Relaxed structures: VMo4

Films of VMo4 with (100) faces were cut to different thicknesses. Each has the bulk's composition, and bare surfaces. Indices refer to the conventional cell of the ordered crystal (C2/m). On the cubic axes of the simpler crystal in which V and Mo aren't told apart, (100) is of the type {211}. The in-plane lattice was held at the bulk's, and all atoms relaxed.

VMo4 (C2/m), relaxed in r2SCAN+SOC:
{"group": "C2/m", "cell": {"a": 12.832, "b": 4.4, "c": 2.709, "beta": 98.03}, "sites": [["Mo", "4i", 0.0985, 0.5, 0.4007], ["Mo", "4i", 0.1979, 0, 0.7973], ["V", "2a", 0, 0, 0]]}

The (100) surface of VMo4 (C2/m), 6.3 Å film, relaxed in r2SCAN:
5
Lattice="4.3998 0 0 0 2.7083 0 0 0 17.9976" pbc="T T F"
Mo 2.2 2.649 6.643
Mo 0 0.854 7.761
V 2.2 1.814 8.999
Mo 0 0.066 10.237
Mo 2.2 0.979 11.355

The (100) surface of VMo4 (C2/m), 6.3 Å film, relaxed in PBEsol:
5
Lattice="4.3712 0 0 0 2.6895 0 0 0 17.9976" pbc="T T F"
Mo 2.186 2.63 6.657
Mo 0 0.848 7.76
V 2.186 1.802 8.999
Mo 0 0.066 10.238
Mo 2.186 0.973 11.341

The (100) surface of VMo4 (C2/m), 6.3 Å film, relaxed in r2SCAN+SOC:
5
Lattice="4.4002 0 0 0 2.7089 0 0 0 17.9976" pbc="T T F"
Mo 2.2 2.651 6.643
Mo 0 0.855 7.76
V 2.2 1.815 8.999
Mo 0 0.065 10.237
Mo 2.2 0.979 11.355

The (100) surface of VMo4 (C2/m), 12.6 Å film, relaxed in r2SCAN:
10
Lattice="4.3998 0 0 0 2.7083 0 0 0 24.309" pbc="T T F"
Mo 2.2 2.647 6.649
Mo 0 0.881 7.725
V 2.2 1.861 8.953
Mo 0 0.032 10.22
Mo 2.2 0.927 11.506
Mo 0 1.808 12.803
Mo 2.2 2.702 14.089
V 0 0.873 15.356
Mo 2.2 1.853 16.585
Mo 0 0.088 17.66

The (100) surface of VMo4 (C2/m), 12.6 Å film, relaxed in PBEsol:
10
Lattice="4.3712 0 0 0 2.6895 0 0 0 24.309" pbc="T T F"
Mo 2.186 2.628 6.685
Mo 0 0.879 7.748
V 2.186 1.841 8.979
Mo 0 0.026 10.236
Mo 2.186 0.92 11.508
Mo 0 1.795 12.801
Mo 2.186 0 14.073
V 0 0.874 15.33
Mo 2.186 1.837 16.561
Mo 0 0.087 17.624

The (100) surface of VMo4 (C2/m), 12.6 Å film, relaxed in r2SCAN+SOC:
10
Lattice="4.4002 0 0 0 2.7089 0 0 0 24.309" pbc="T T F"
Mo 2.2 2.647 6.649
Mo 0 0.882 7.724
V 2.2 1.86 8.952
Mo 0 0.032 10.221
Mo 2.2 0.926 11.505
Mo 0 1.809 12.804
Mo 2.2 2.703 14.088
V 0 0.874 15.357
Mo 2.2 1.853 16.585
Mo 0 0.088 17.66

The (100) surface of VMo4 (C2/m), 18.9 Å film, relaxed in r2SCAN:
15
Lattice="4.3998 0 0 0 2.7083 0 0 0 30.6204" pbc="T T F"
Mo 2.2 2.642 6.638
Mo 0 0.883 7.708
V 2.2 1.861 8.935
Mo 0 0.034 10.206
Mo 2.2 0.921 11.487
Mo 0 1.822 12.799
Mo 2.2 0.015 14.059
V 0 0.92 15.31
Mo 2.2 1.825 16.561
Mo 0 0.018 17.822
Mo 2.2 0.919 19.134
Mo 0 1.806 20.414
V 2.2 2.688 21.686
Mo 0 0.957 22.912
Mo 2.2 1.907 23.982

The (100) surface of VMo4 (C2/m), 18.9 Å film, relaxed in PBEsol:
15
Lattice="4.3712 0 0 0 2.6895 0 0 0 30.6204" pbc="T T F"
Mo 2.186 2.622 6.695
Mo 0 0.879 7.754
V 2.186 1.841 8.982
Mo 0 0.028 10.241
Mo 2.186 0.913 11.511
Mo 0 1.808 12.815
Mo 2.186 0.017 14.067
V 0 0.914 15.31
Mo 2.186 1.811 16.554
Mo 0 0.019 17.805
Mo 2.186 0.914 19.11
Mo 0 1.799 20.379
V 2.186 2.676 21.638
Mo 0 0.948 22.867
Mo 2.186 1.894 23.925

The (100) surface of VMo4 (C2/m), 18.9 Å film, relaxed in r2SCAN+SOC:
15
Lattice="4.4002 0 0 0 2.7089 0 0 0 30.6204" pbc="T T F"
Mo 2.2 2.641 6.637
Mo 0 0.884 7.708
V 2.2 1.86 8.933
Mo 0 0.033 10.206
Mo 2.2 0.921 11.486
Mo 0 1.823 12.798
Mo 2.2 0.015 14.059
V 0 0.92 15.31
Mo 2.2 1.826 16.562
Mo 0 0.018 17.822
Mo 2.2 0.92 19.134
Mo 0 1.807 20.415
V 2.2 2.69 21.687
Mo 0 0.957 22.913
Mo 2.2 1.908 23.984
